Relaxed structures: In2NAs

In In2NAs, one As atom in 8 was replaced by Si or Ge. All runs used one cell of 32 atoms, in which the atoms and the lattice relaxed.

In2NAs (P-4m2), relaxed in PBEsol (Quantum ESPRESSO):
{"group": "P-4m2", "cell": {"a": 3.894, "c": 5.557}, "sites": [["As", "1a", 0, 0, 0], ["In", "2g", 0, 0.5, 0.3017], ["N", "1c", 0.5, 0.5, 0.5]]}

In2NAs (P-4m2), relaxed in PBE (CP2K):
{"group": "P-4m2", "cell": {"a": 3.973, "c": 5.673}, "sites": [["As", "1a", 0, 0, 0], ["In", "2g", 0, 0.5, 0.2996], ["N", "1c", 0.5, 0.5, 0.5]]}

Si substituting for As in In2NAs (P-4m2), 1 in 8, relaxed in PBEsol (Quantum ESPRESSO):
{"group": "I-42m", "cell": {"a": 10.898, "c": 11.329}, "sites": [["As", "2b", 0, 0, 0.5], ["As", "4c", 0, 0.5, 0], ["As", "8i", 0.2461, 0.2461, 0.9993], ["In", "8i", 0.1206, 0.1206, 0.1536], ["In", "8i", 0.1273, 0.1273, 0.6496], ["In", "16j", 0.1241, 0.3749, 0.8496], ["N", "16j", 0.0004, 0.2507, 0.7481], ["Si", "2a", 0, 0, 0]]}

Si substituting for As in In2NAs (P-4m2), 1 in 8, relaxed in PBE (CP2K):
{"group": "I-42m", "cell": {"a": 11.128, "c": 11.538}, "sites": [["As", "2b", 0, 0, 0.5], ["As", "4c", 0, 0.5, 0], ["As", "8i", 0.2469, 0.2469, 0.9992], ["In", "8i", 0.1208, 0.1208, 0.1516], ["In", "8i", 0.1269, 0.1269, 0.6493], ["In", "16j", 0.1244, 0.3751, 0.8504], ["N", "16j", 0.0004, 0.2506, 0.7487], ["Si", "2a", 0, 0, 0]]}

Ge substituting for As in In2NAs (P-4m2), 1 in 8, relaxed in PBEsol (Quantum ESPRESSO):
{"group": "I-42m", "cell": {"a": 10.897, "c": 11.365}, "sites": [["As", "2b", 0, 0, 0.5], ["As", "4c", 0, 0.5, 0], ["As", "8i", 0.243, 0.243, 0.9989], ["Ge", "2a", 0, 0, 0], ["In", "8i", 0.121, 0.121, 0.1587], ["In", "8i", 0.1288, 0.1288, 0.6471], ["In", "16j", 0.123, 0.3744, 0.85], ["N", "16j", 0.0007, 0.2511, 0.7462]]}

Ge substituting for As in In2NAs (P-4m2), 1 in 8, relaxed in PBE (CP2K):
{"group": "I-42m", "cell": {"a": 11.128, "c": 11.587}, "sites": [["As", "2b", 0, 0, 0.5], ["As", "4c", 0, 0.5, 0], ["As", "8i", 0.2436, 0.2436, 0.9988], ["Ge", "2a", 0, 0, 0], ["In", "8i", 0.1214, 0.1214, 0.1577], ["In", "8i", 0.1285, 0.1285, 0.6465], ["In", "16j", 0.123, 0.3745, 0.851], ["N", "16j", 0.0007, 0.2513, 0.7464]]}
